Relaxed structures: Ni2ZrSnO6

One point defect at a time was put into Ni2ZrSnO6: Zr-on-Ni antisite (site 1 of 2); Sn vacancy; Zr interstitial. The perfect cell has 40 atoms. Its lattice was held, and the atoms relaxed.

Ni2ZrSnO6 (R3), spin-polarized, not the ground state, relaxed in r2SCAN:
{"group": "R3", "cell": {"a": 5.221, "c": 14.179}, "sites": [["Ni", "3a", 0, 0, 0.0004], ["Ni", "3a", 0, 0, 0.4967], ["O", "9b", 0.0023, 0.6994, 0.6015], ["O", "9b", 0.0295, 0.3601, 0.7663], ["Sn", "3a", 0, 0, 0.7013], ["Zr", "3a", 0, 0, 0.2047]]}

Ni2ZrSnO6 (R3), spin-polarized, not the ground state, relaxed in PBEsol:
{"group": "R3", "cell": {"a": 5.196, "c": 14.138}, "sites": [["Ni", "3a", 0, 0, 0.0007], ["Ni", "3a", 0, 0, 0.4972], ["O", "9b", 0.0012, 0.3054, 0.0997], ["O", "9b", 0.0058, 0.6991, 0.6014], ["Sn", "3a", 0, 0, 0.7012], ["Zr", "3a", 0, 0, 0.2042]]}

Ni2ZrSnO6 (R3), spin-polarized, not the ground state, relaxed in r2SCAN+rVV10:
{"group": "R3", "cell": {"a": 5.209, "c": 14.12}, "sites": [["Ni", "3a", 0, 0, 0.0003], ["Ni", "3a", 0, 0, 0.4967], ["O", "9b", 0.0035, 0.7001, 0.6014], ["O", "9b", 0.029, 0.3606, 0.7662], ["Sn", "3a", 0, 0, 0.7016], ["Zr", "3a", 0, 0, 0.205]]}

A neutral Zr-on-Ni antisite (site 1 of 2) in Ni2ZrSnO6 (R3), 40-atom cell, spin-polarized, not the ground state, relaxed in r2SCAN:
{"group": "R3", "cell": {"a": 10.441, "c": 14.179}, "sites": [["Ni", "3a", 0, 0, 0.5002], ["Ni", "9b", 0.1654, 0.8286, 0.3343], ["Ni", "9b", 0.1689, 0.3387, 0.826], ["O", "9b", 0.0013, 0.3512, 0.0996], ["O", "9b", 0.0018, 0.6485, 0.6033], ["O", "9b", 0.0085, 0.1839, 0.9374], ["O", "9b", 0.0118, 0.8343, 0.4328], ["O", "9b", 0.015, 0.8591, 0.0978], ["O", "9b", 0.1515, 0.0023, 0.6036], ["O", "9b", 0.1626, 0.4868, 0.9347], ["O", "9b", 0.1687, 0.6803, 0.4364], ["Sn", "3a", 0, 0, 0.7035], ["Sn", "9b", 0.1669, 0.3427, 0.0334], ["Zr", "3a", 0, 0, 0.2087], ["Zr", "3a", 0, 0, 0.9912], ["Zr", "9b", 0.0102, 0.5091, 0.2015]]}

A neutral Zr-on-Ni antisite (site 1 of 2) in Ni2ZrSnO6 (R3), 40-atom cell, spin-polarized, not the ground state, relaxed in PBEsol:
{"group": "R3", "cell": {"a": 10.391, "c": 14.138}, "sites": [["Ni", "3a", 0, 0, 0.5024], ["Ni", "9b", 0.1644, 0.8274, 0.3351], ["Ni", "9b", 0.1699, 0.83, 0.8282], ["O", "9b", 0.0009, 0.6477, 0.6031], ["O", "9b", 0.0084, 0.1834, 0.9348], ["O", "9b", 0.0114, 0.8576, 0.097], ["O", "9b", 0.0115, 0.8367, 0.4319], ["O", "9b", 0.0172, 0.3354, 0.4338], ["O", "9b", 0.1536, 0.0048, 0.6047], ["O", "9b", 0.1606, 0.4867, 0.9339], ["O", "9b", 0.1651, 0.6783, 0.437], ["Sn", "3a", 0, 0, 0.705], ["Sn", "9b", 0.1653, 0.3423, 0.0336], ["Zr", "3a", 0, 0, 0.2084], ["Zr", "3a", 0, 0, 0.9894], ["Zr", "9b", 0.0142, 0.5125, 0.2006]]}

A neutral Zr-on-Ni antisite (site 1 of 2) in Ni2ZrSnO6 (R3), 40-atom cell, spin-polarized, not the ground state, relaxed in r2SCAN+rVV10:
{"group": "R3", "cell": {"a": 10.418, "c": 14.12}, "sites": [["Ni", "3a", 0, 0, 0.5003], ["Ni", "9b", 0.1653, 0.8286, 0.3342], ["Ni", "9b", 0.1693, 0.3393, 0.8259], ["O", "9b", 0.0007, 0.3508, 0.0997], ["O", "9b", 0.0011, 0.6482, 0.6033], ["O", "9b", 0.009, 0.1845, 0.9371], ["O", "9b", 0.0123, 0.8352, 0.4326], ["O", "9b", 0.0146, 0.8587, 0.0978], ["O", "9b", 0.1518, 0.0032, 0.6036], ["O", "9b", 0.1619, 0.4866, 0.9346], ["O", "9b", 0.1681, 0.6799, 0.4365], ["Sn", "3a", 0, 0, 0.7039], ["Sn", "9b", 0.1669, 0.3429, 0.0337], ["Zr", "3a", 0, 0, 0.2088], ["Zr", "3a", 0, 0, 0.9908], ["Zr", "9b", 0.0103, 0.5091, 0.2019]]}

A neutral Sn vacancy in Ni2ZrSnO6 (R3), 40-atom cell, spin-polarized, not the ground state, relaxed in r2SCAN:
{"group": "R3", "cell": {"a": 10.441, "c": 14.179}, "sites": [["Ni", "3a", 0, 0, 0.0025], ["Ni", "3a", 0, 0, 0.5115], ["Ni", "9b", 0.1639, 0.828, 0.8308], ["Ni", "9b", 0.1771, 0.8208, 0.3325], ["O", "9b", 0.0072, 0.8519, 0.1018], ["O", "9b", 0.0098, 0.8478, 0.4387], ["O", "9b", 0.0224, 0.6792, 0.9389], ["O", "9b", 0.0226, 0.1837, 0.9361], ["O", "9b", 0.0249, 0.3478, 0.4263], ["O", "9b", 0.137, 0.683, 0.4345], ["O", "9b", 0.1525, 0.0042, 0.5841], ["O", "9b", 0.1555, 0.4808, 0.9327], ["Sn", "9b", 0.1669, 0.3411, 0.0385], ["Zr", "3a", 0, 0, 0.2081], ["Zr", "9b", 0.1682, 0.8284, 0.5396]]}

A neutral Sn vacancy in Ni2ZrSnO6 (R3), 40-atom cell, spin-polarized, not the ground state, relaxed in PBEsol:
{"group": "R3", "cell": {"a": 10.391, "c": 14.138}, "sites": [["Ni", "3a", 0, 0, 0.0031], ["Ni", "3a", 0, 0, 0.5126], ["Ni", "9b", 0.1632, 0.8273, 0.8303], ["Ni", "9b", 0.1775, 0.8204, 0.3329], ["O", "9b", 0.0046, 0.8511, 0.1013], ["O", "9b", 0.0133, 0.8492, 0.4388], ["O", "9b", 0.0213, 0.6771, 0.9386], ["O", "9b", 0.024, 0.1822, 0.9362], ["O", "9b", 0.0261, 0.3502, 0.4263], ["O", "9b", 0.1379, 0.6826, 0.4342], ["O", "9b", 0.1537, 0.4807, 0.9323], ["O", "9b", 0.1561, 0.0064, 0.5847], ["Sn", "9b", 0.1681, 0.3424, 0.0387], ["Zr", "3a", 0, 0, 0.2077], ["Zr", "9b", 0.1694, 0.8285, 0.5395]]}

A neutral Sn vacancy in Ni2ZrSnO6 (R3), 40-atom cell, spin-polarized, not the ground state, relaxed in r2SCAN+rVV10:
{"group": "R3", "cell": {"a": 10.418, "c": 14.12}, "sites": [["Ni", "3a", 0, 0, 0.0026], ["Ni", "3a", 0, 0, 0.5116], ["Ni", "9b", 0.164, 0.8281, 0.8308], ["Ni", "9b", 0.1771, 0.8212, 0.3324], ["O", "9b", 0.0068, 0.8517, 0.1019], ["O", "9b", 0.0106, 0.8484, 0.4384], ["O", "9b", 0.0229, 0.6791, 0.9387], ["O", "9b", 0.0231, 0.1836, 0.9361], ["O", "9b", 0.0249, 0.3482, 0.4263], ["O", "9b", 0.1378, 0.6827, 0.4342], ["O", "9b", 0.1527, 0.0045, 0.5842], ["O", "9b", 0.1546, 0.4805, 0.9326], ["Sn", "9b", 0.167, 0.3412, 0.0389], ["Zr", "3a", 0, 0, 0.2085], ["Zr", "9b", 0.1684, 0.828, 0.5399]]}

A neutral Zr interstitial in Ni2ZrSnO6 (R3), 40-atom cell, spin-polarized, not the ground state, relaxed in r2SCAN:
{"group": "R3", "cell": {"a": 10.441, "c": 14.179}, "sites": [["Ni", "3a", 0, 0, 0.0256], ["Ni", "3a", 0, 0, 0.4209], ["Ni", "9b", 0.0001, 0.5058, 0.005], ["Ni", "9b", 0.1704, 0.8287, 0.835], ["O", "9b", 0.0032, 0.1648, 0.9354], ["O", "9b", 0.0085, 0.6546, 0.6113], ["O", "9b", 0.0093, 0.8221, 0.4299], ["O", "9b", 0.0106, 0.8556, 0.114], ["O", "9b", 0.019, 0.3421, 0.4314], ["O", "9b", 0.1562, 0.6808, 0.4475], ["O", "9b", 0.1578, 0.4725, 0.9389], ["O", "9b", 0.1825, 0.4819, 0.2502], ["Sn", "3a", 0, 0, 0.6489], ["Sn", "9b", 0.0104, 0.4993, 0.7046], ["Zr", "3a", 0, 0, 0.2274], ["Zr", "3a", 0, 0, 0.8345], ["Zr", "9b", 0.0202, 0.5145, 0.2036]]}

A neutral Zr interstitial in Ni2ZrSnO6 (R3), 40-atom cell, spin-polarized, not the ground state, relaxed in PBEsol:
{"group": "R3", "cell": {"a": 10.391, "c": 14.138}, "sites": [["Ni", "3a", 0, 0, 0.5253], ["Ni", "3a", 0, 0, 0.9262], ["Ni", "9b", 0.1601, 0.8263, 0.8386], ["Ni", "9b", 0.1697, 0.8289, 0.3358], ["O", "9b", 0.0003, 0.1628, 0.4358], ["O", "9b", 0.0078, 0.6539, 0.1112], ["O", "9b", 0.0086, 0.8541, 0.6141], ["O", "9b", 0.0095, 0.8241, 0.9292], ["O", "9b", 0.0211, 0.3448, 0.9315], ["O", "9b", 0.1558, 0.6798, 0.9469], ["O", "9b", 0.1577, 0.475, 0.4395], ["O", "9b", 0.1812, 0.4791, 0.7488], ["Sn", "3a", 0, 0, 0.1492], ["Sn", "9b", 0.0114, 0.4983, 0.2043], ["Zr", "3a", 0, 0, 0.3361], ["Zr", "3a", 0, 0, 0.7239], ["Zr", "9b", 0.0199, 0.5143, 0.7033]]}

A neutral Zr interstitial in Ni2ZrSnO6 (R3), 40-atom cell, spin-polarized, not the ground state, relaxed in r2SCAN+rVV10:
{"group": "R3", "cell": {"a": 10.418, "c": 14.12}, "sites": [["Ni", "3a", 0, 0, 0.526], ["Ni", "3a", 0, 0, 0.9208], ["Ni", "9b", 0.1606, 0.8271, 0.8381], ["Ni", "9b", 0.1699, 0.8284, 0.3352], ["O", "9b", 0.0031, 0.1643, 0.4357], ["O", "9b", 0.0088, 0.6544, 0.1114], ["O", "9b", 0.0096, 0.8223, 0.9297], ["O", "9b", 0.0105, 0.8555, 0.6147], ["O", "9b", 0.0199, 0.3438, 0.9312], ["O", "9b", 0.156, 0.6806, 0.9468], ["O", "9b", 0.1567, 0.4717, 0.4389], ["O", "9b", 0.1832, 0.4813, 0.749], ["Sn", "3a", 0, 0, 0.1484], ["Sn", "9b", 0.0104, 0.4988, 0.2053], ["Zr", "3a", 0, 0, 0.3344], ["Zr", "3a", 0, 0, 0.7283], ["Zr", "9b", 0.0202, 0.5143, 0.7038]]}
